Relaxed structures: YC3O6H3

In YC3O6H3, one O atom in 12 (2-fold site) was replaced by N or Br. All runs used one cell of 26 atoms, in which the atoms and the lattice relaxed.

YC3O6H3 (R3m), relaxed in r2SCAN:
{"group": "R3m", "cell": {"a": 10.361, "c": 3.962}, "sites": [["C", "9b", 0.1796, 0.3592, 0.2097], ["H", "9b", 0.0109, 0.5054, 0.1399], ["O", "9b", 0.0704, 0.5352, 0.6475], ["O", "9b", 0.1682, 0.0841, 0.4919], ["Y", "3a", 0, 0, 0.9978]]}

N substituting for O (2-fold site) in YC3O6H3 (R3m), 1 in 12, spin-polarized, relaxed in r2SCAN:
26
Lattice="5.2167 2.9639 -2.6111 -5.279 3.0478 -2.6393 -0.0415 5.9997 2.6111" pbc="T T T"
Y -0.038 5.997 -5.209
C 2.298 4.649 -3.457
C -2.469 4.644 -3.447
C -0.081 8.78 -3.447
O -1.383 5.257 -3.23
O 1.201 5.283 -3.239
O -0.069 7.532 -3.23
N 3.147 4.159 -2.646
O -3.223 4.209 -2.547
O -0.081 9.65 -2.547
C -0.007 2.762 -2.139
C -2.89 7.644 -2.149
C 2.78 7.588 -2.139
Y -0.048 6.003 -1.303
O 0.011 3.628 -1.235
O 2.039 7.14 -1.235
O -2.136 7.209 -1.249
H 2.681 4.428 -0.56
H -2.738 4.489 -0.572
H -0.082 9.09 -0.572
O -1.343 5.235 0.676
O 1.307 5.221 0.683
H -2.675 7.52 0.707
O -0.03 7.509 0.676
H -0.03 3.088 0.756
H 2.486 7.446 0.756

N substituting for O (2-fold site) in YC3O6H3 (R3m), 1 in 12, spin-polarized, relaxed in PBEsol:
26
Lattice="5.2044 2.9668 -2.57 -5.2727 3.0442 -2.6176 -0.0328 5.9905 2.57" pbc="T T T"
Y -0.056 6.004 -5.141
C -2.472 4.646 -3.413
C 2.298 4.645 -3.378
C -0.088 8.775 -3.413
O -1.38 5.257 -3.183
O 1.191 5.284 -3.197
O -0.071 7.524 -3.183
N 3.143 4.157 -2.562
O -3.231 4.203 -2.516
O -0.084 9.654 -2.516
C -0.005 2.763 -2.116
C -2.886 7.638 -2.138
C 2.776 7.58 -2.116
Y -0.046 5.998 -1.289
O 0.006 3.633 -1.211
O 2.028 7.136 -1.211
O -2.136 7.205 -1.229
H 2.693 4.417 -0.59
H -2.723 4.464 -0.606
H -0.056 9.084 -0.606
H -0.038 3.078 0.71
O -1.335 5.234 0.665
O 1.301 5.22 0.663
H -2.636 7.494 0.687
O -0.029 7.497 0.665
H 2.487 7.451 0.71

N substituting for O (2-fold site) in YC3O6H3 (R3m), 1 in 12, spin-polarized, relaxed in HSE06:
26
Lattice="5.2288 2.9684 -2.6166 -5.2906 3.0545 -2.6411 -0.0437 6.0125 2.6166" pbc="T T T"
Y -0.032 6.006 -5.22
C 2.301 4.658 -3.467
C -2.475 4.654 -3.447
C -0.083 8.797 -3.447
O -1.392 5.267 -3.238
O 1.208 5.29 -3.248
O -0.072 7.553 -3.238
N 3.152 4.168 -2.664
O -3.225 4.22 -2.553
O -0.082 9.664 -2.553
C -0.006 2.766 -2.139
C 2.786 7.603 -2.139
C -2.897 7.66 -2.139
Y -0.048 6.015 -1.308
O 0.013 3.631 -1.243
O -2.145 7.226 -1.247
O 2.047 7.155 -1.243
H -2.747 4.5 -0.565
H -0.086 9.109 -0.565
H 2.686 4.436 -0.545
O -1.351 5.24 0.674
O 1.316 5.228 0.69
H -2.684 7.537 0.712
O -0.029 7.531 0.674
H -0.033 3.096 0.765
H 2.488 7.461 0.765

Br substituting for O (2-fold site) in YC3O6H3 (R3m), 1 in 12, spin-polarized, relaxed in r2SCAN:
26
Lattice="5.2791 2.7056 -2.6143 -5.8226 3.3617 -2.9494 -0.2964 5.9247 2.6143" pbc="T T T"
C 1.829 4.698 -3.955
C -2.98 4.851 -3.76
C -0.708 8.786 -3.76
O 0.733 5.33 -3.684
O -1.825 5.337 -3.561
O -0.552 7.542 -3.561
O -3.826 4.672 -2.859
O -0.977 9.607 -2.859
Br 2.857 4.104 -2.479
C -0.193 2.77 -2.304
C 2.487 7.412 -2.304
C -3.351 7.688 -2.102
Y -0.473 6.026 -1.677
O -4.391 8.288 -1.727
O -0.229 3.692 -1.443
O 1.67 6.982 -1.443
O -2.478 7.184 -1.351
H -3.115 4.685 -0.74
H -0.632 8.985 -0.74
Y -5.984 9.208 -0.366
H 2.614 4.245 -0.227
H -3.323 7.672 0.314
O -1.634 5.163 0.547
O -0.305 7.464 0.547
H -0.063 3.068 0.771
H 2.294 7.151 0.771

Br substituting for O (2-fold site) in YC3O6H3 (R3m), 1 in 12, spin-polarized, relaxed in PBEsol:
26
Lattice="5.258 2.6934 -2.5903 -5.8017 3.3496 -2.924 -0.2964 5.9002 2.5903" pbc="T T T"
C 1.826 4.675 -3.909
C -2.968 4.834 -3.73
C -0.709 8.747 -3.73
O 0.732 5.306 -3.635
O -1.808 5.321 -3.528
O -0.55 7.499 -3.528
O -3.806 4.637 -2.819
O -0.957 9.571 -2.819
Br 2.858 4.079 -2.447
C -0.198 2.764 -2.283
C 2.469 7.383 -2.283
C -3.343 7.659 -2.086
O -4.389 8.263 -1.72
Y -0.473 6.002 -1.642
O -0.214 3.685 -1.413
O 1.664 6.936 -1.413
O -2.474 7.157 -1.322
H -3.128 4.681 -0.753
H -0.656 8.962 -0.753
Y -5.963 9.172 -0.36
H 2.61 4.222 -0.248
H -3.304 7.636 0.294
O -1.624 5.145 0.541
O -0.306 7.428 0.541
H -0.079 3.057 0.736
H 2.274 7.133 0.736
